Crystal record: SrMn3Ni6P5 (P63/mmc)

The starting structure is that of BaNi9P5 (P63/mmc), with the Ni on one of its sites replaced by Mn, and Ba replaced by Sr.

VASP relaxed the atoms and the lattice in PBE, with PBE PAW potentials (P, Mn_pv, Ni_pv, Sr_sv), a 520 eV cutoff, Gaussian smearing of 0.1 eV and 5×5×3 k-points along the computed cell's own vectors. The spins are collinear and spin–orbit coupling is left out, so no moment has an orbital part. An atom's moment is the part within a sphere round it, so the atoms' moments needn't add up to the cell's.

Computing times, on virtual CPUs of a shared Intel Xeon server
Method | k-points | Work | Runs | Total CPU time
PBE (VASP) | 5×5×3 | 1 cell of 30 atoms, relaxed | 3 | 4.4 h
A total includes any relaxation, mostly from another method's geometry, and further runs for band edges, spin states, other properties or references, whose cells and meshes can differ.

The PBE formation energy is against the pure elements, each relaxed by the same method, and has no fitted corrections. In a test on known compounds, such values lay typically 0.05 eV per atom from measured enthalpies, and over 0.18 in one case of ten. It doesn't show whether the crystal is stable against other compounds.

Property | Method and value
Net spin moment of the 30-atom cell | PBE gives 0.01 μB
Formation energy | PBE gives −0.601 eV/atom
Volume | PBE gives 13.13 Å³ per atom

In PBE the state given has no atom with a moment of 0.1 μB or more, and no gap or one of under 0.1 eV. Its spins started with sizes of 4 μB on Mn and 1.5 μB on Ni. The crystal was relaxed from a start with parallel spins. No antiparallel start was tried, and one might keep its moments. The relaxation kept the symmetry of the atoms and their starting spins. Any distortions of under 0.02 Å were then averaged out.

The crystal is hexagonal, P63/mmc (No. 194), with a = 6.823 Å, c = 9.773 Å. These and the sites are of the conventional cell, and the computed one has 30 atoms.

Element | Site | Position | Spin moment in PBE (μB)
P | 6h | 0.3104, 0.1552, 1/4 | 0.00
P | 4f | 1/3, 2/3, 0.0717 | 0.00
Mn | 6h | 0.2050, 0.4101, 1/4 | 0.00
Ni | 12k | 0.5438, 0.0876, 0.1158 | 0.00
Sr | 2a | 0, 0, 0 | 0.00